Relaxed structures: FeCo4Ni3

One point defect at a time was put into FeCo4Ni3: Ni-on-Fe antisite; Fe-on-Ni antisite (next to 4 Co, 4 Fe and 4 Ni). The perfect cell has 32 atoms. Its lattice was held, and the atoms relaxed.

A neutral Ni-on-Fe antisite in FeCo4Ni3 (P-4m2), 32-atom cell, spin-polarized, relaxed in PBEsol (VASP):
{"group": "I-4m2", "cell": {"a": 6.994, "c": 13.694}, "sites": [["Co", "2c", 0, 0.5, 0.25], ["Co", "2d", 0, 0.5, 0.75], ["Co", "4e", 0, 0, 0.2502], ["Co", "8h", 0.2496, 0.2504, 0.75], ["Co", "8i", 0, 0.2476, 0.8723], ["Co", "8i", 0, 0.2492, 0.3724], ["Fe", "2b", 0, 0, 0.5], ["Fe", "4f", 0, 0.5, 0.0002], ["Ni", "2a", 0, 0, 0], ["Ni", "8g", 0.2495, 0.2495, 0], ["Ni", "8i", 0, 0.2504, 0.6252], ["Ni", "8i", 0, 0.2509, 0.1256]]}

A neutral Fe-on-Ni antisite (next to 4 Co, 4 Fe and 4 Ni) in FeCo4Ni3 (P-4m2), 32-atom cell, spin-polarized, relaxed in PBEsol (VASP):
{"group": "I-4m2", "cell": {"a": 6.994, "c": 13.694}, "sites": [["Co", "2a", 0, 0, 0], ["Co", "2b", 0, 0, 0.5], ["Co", "4f", 0, 0.5, 0.0005], ["Co", "8g", 0.2498, 0.2498, 0.5], ["Co", "8i", 0, 0.249, 0.3771], ["Co", "8i", 0, 0.2496, 0.8786], ["Fe", "2c", 0, 0.5, 0.25], ["Fe", "8h", 0.2493, 0.2507, 0.75], ["Ni", "2d", 0, 0.5, 0.75], ["Ni", "4e", 0, 0, 0.2496], ["Ni", "8i", 0, 0.2492, 0.124], ["Ni", "8i", 0, 0.2505, 0.6244]]}
